Relaxed structures: Al2PSb

A uniaxial stress strained Al2PSb along [11-20]. Positive strain is tensile. Indices refer to the conventional cell of the ordered crystal (P3m1). The atoms and the rest of the lattice relaxed, so that the only stress is the imposed one.

Al2PSb (P3m1), relaxed in LDA (GPAW):
{"group": "P3m1", "cell": {"a": 4.059, "c": 6.711}, "sites": [["Al", "1a", 0, 0, 0.9749], ["Al", "1c", "2/3", "1/3", 0.5224], ["P", "1a", 0, 0, 0.6226], ["Sb", "1c", "2/3", "1/3", 0.1301]]}

Al2PSb (P3m1), relaxed in PBEsol+D3 (SIESTA):
{"group": "P3m1", "cell": {"a": 4.092, "c": 6.77}, "sites": [["Al", "1a", 0, 0, 0.9743], ["Al", "1c", "2/3", "1/3", 0.5228], ["P", "1a", 0, 0, 0.6225], ["Sb", "1c", "2/3", "1/3", 0.1304]]}

Al2PSb (P3m1), -0.5% uniaxial strain along [11-20], relaxed in r2SCAN (our DFT code):
{"group": "Cm", "cell": {"a": 7.116, "b": 4.081, "c": 6.792, "beta": 90.01}, "sites": [["Al", "2a", 0.1669, 0.5, 0.4779], ["Al", "2a", 0.3333, 0, 0.0256], ["P", "2a", 0.3341, 0, 0.3764], ["Sb", "2a", 0.1657, 0.5, 0.8702]]}

Al2PSb (P3m1), -0.5% uniaxial strain along [11-20], relaxed in PBEsol (our DFT code):
{"group": "Cm", "cell": {"a": 7.097, "b": 4.071, "c": 6.769, "beta": 90.01}, "sites": [["Al", "2a", 0.1669, 0.5, 0.477], ["Al", "2a", 0.3333, 0, 0.026], ["P", "2a", 0.3342, 0, 0.3774], ["Sb", "2a", 0.1656, 0.5, 0.8696]]}

Al2PSb (P3m1), -1% uniaxial strain along [11-20], relaxed in r2SCAN (our DFT code):
{"group": "Cm", "cell": {"a": 7.127, "b": 4.061, "c": 6.797, "beta": 90.02}, "sites": [["Al", "2a", 0.1672, 0.5, 0.478], ["Al", "2a", 0.3332, 0, 0.0258], ["P", "2a", 0.3348, 0, 0.3763], ["Sb", "2a", 0.1648, 0.5, 0.8699]]}

Al2PSb (P3m1), -1.5% uniaxial strain along [11-20], relaxed in LDA (GPAW):
{"group": "Cm", "cell": {"a": 7.065, "b": 3.998, "c": 6.728, "beta": 90.03}, "sites": [["Al", "2a", 0.1675, 0.5, 0.4781], ["Al", "2a", 0.3331, 0, 0.0258], ["P", "2a", 0.3358, 0, 0.377], ["Sb", "2a", 0.1635, 0.5, 0.8691]]}

Al2PSb (P3m1), -1.5% uniaxial strain along [11-20], relaxed in PBEsol+D3 (SIESTA):
{"group": "Cm", "cell": {"a": 7.125, "b": 4.031, "c": 6.786, "beta": 90.05}, "sites": [["Al", "2a", 0.1678, 0.5, 0.4777], ["Al", "2a", 0.3328, 0, 0.0264], ["P", "2a", 0.3362, 0, 0.3771], ["Sb", "2a", 0.1632, 0.5, 0.8689]]}

Al2PSb (P3m1), -1.5% uniaxial strain along [11-20], other dimensions held, relaxed in r2SCAN (our DFT code):
{"group": "Cm", "cell": {"a": 7.105, "b": 4.04, "c": 6.787, "beta": 90.0}, "sites": [["Al", "2a", 0.1673, 0.5, 0.478], ["Al", "2a", 0.3332, 0, 0.0261], ["P", "2a", 0.3351, 0, 0.3764], ["Sb", "2a", 0.1644, 0.5, 0.8695]]}

Al2PSb (P3m1), -1.5% uniaxial strain along [11-20], other dimensions held, relaxed in PBEsol (our DFT code):
{"group": "Cm", "cell": {"a": 7.086, "b": 4.03, "c": 6.763, "beta": 90.0}, "sites": [["Al", "2a", 0.1674, 0.5, 0.4772], ["Al", "2a", 0.333, 0, 0.0265], ["P", "2a", 0.3353, 0, 0.3773], ["Sb", "2a", 0.1642, 0.5, 0.8689]]}
